Relaxed structures: LiLa2TaO6

Biaxial strain was applied to LiLa2TaO6 in the (001) plane. Positive strain is tensile. Indices refer to the conventional cell of the ordered crystal (P21/c). The atoms and the rest of the lattice relaxed, so that the only stress is the imposed one.

LiLa2TaO6 (P21/c), -2% biaxial strain in the (001) plane, relaxed in PBEsol (VASP):
{"group": "P2_1/c", "cell": {"a": 5.473, "b": 5.644, "c": 9.714, "beta": 123.92}, "sites": [["La", "4e", 0.2339, 0.5479, 0.2483], ["Li", "2a", 0, 0, 0], ["O", "4e", 0.1633, 0.6971, 0.9533], ["O", "4e", 0.2524, 0.2131, 0.9473], ["O", "4e", 0.355, 0.529, 0.7619], ["Ta", "2d", 0.5, 0, 0.5]]}

LiLa2TaO6 (P21/c), -1% biaxial strain in the (001) plane, relaxed in PBEsol (VASP):
{"group": "P2_1/c", "cell": {"a": 5.529, "b": 5.701, "c": 9.677, "beta": 124.45}, "sites": [["La", "4e", 0.235, 0.5505, 0.248], ["Li", "2a", 0, 0, 0], ["O", "4e", 0.164, 0.6939, 0.953], ["O", "4e", 0.255, 0.214, 0.9465], ["O", "4e", 0.3556, 0.5311, 0.7604], ["Ta", "2d", 0.5, 0, 0.5]]}

LiLa2TaO6 (P21/c), +1% biaxial strain in the (001) plane, relaxed in PBEsol (VASP):
{"group": "P2_1/c", "cell": {"a": 5.64, "b": 5.817, "c": 9.619, "beta": 125.5}, "sites": [["La", "4e", 0.238, 0.5557, 0.2477], ["Li", "2a", 0, 0, 0], ["O", "4e", 0.1646, 0.6855, 0.9527], ["O", "4e", 0.2629, 0.2146, 0.9457], ["O", "4e", 0.3555, 0.5351, 0.7572], ["Ta", "2d", 0.5, 0, 0.5]]}

LiLa2TaO6 (P21/c), +2% biaxial strain in the (001) plane, relaxed in PBEsol (VASP):
{"group": "P2_1/c", "cell": {"a": 5.696, "b": 5.874, "c": 9.597, "beta": 126.02}, "sites": [["La", "4e", 0.2402, 0.558, 0.2477], ["Li", "2a", 0, 0, 0], ["O", "4e", 0.1645, 0.6804, 0.9528], ["O", "4e", 0.2683, 0.2143, 0.9457], ["O", "4e", 0.3546, 0.5368, 0.7556], ["Ta", "2d", 0.5, 0, 0.5]]}

LiLa2TaO6 (P21/c), +2% biaxial strain in the (001) plane, other dimensions held, relaxed in PBEsol (VASP):
{"group": "P2_1/c", "cell": {"a": 5.696, "b": 5.874, "c": 9.709, "beta": 125.51}, "sites": [["La", "4e", 0.2373, 0.5573, 0.2472], ["Li", "2a", 0, 0, 0], ["O", "4e", 0.1642, 0.6813, 0.9518], ["O", "4e", 0.2648, 0.2155, 0.9426], ["O", "4e", 0.3618, 0.5394, 0.7597], ["Ta", "2d", 0.5, 0, 0.5]]}
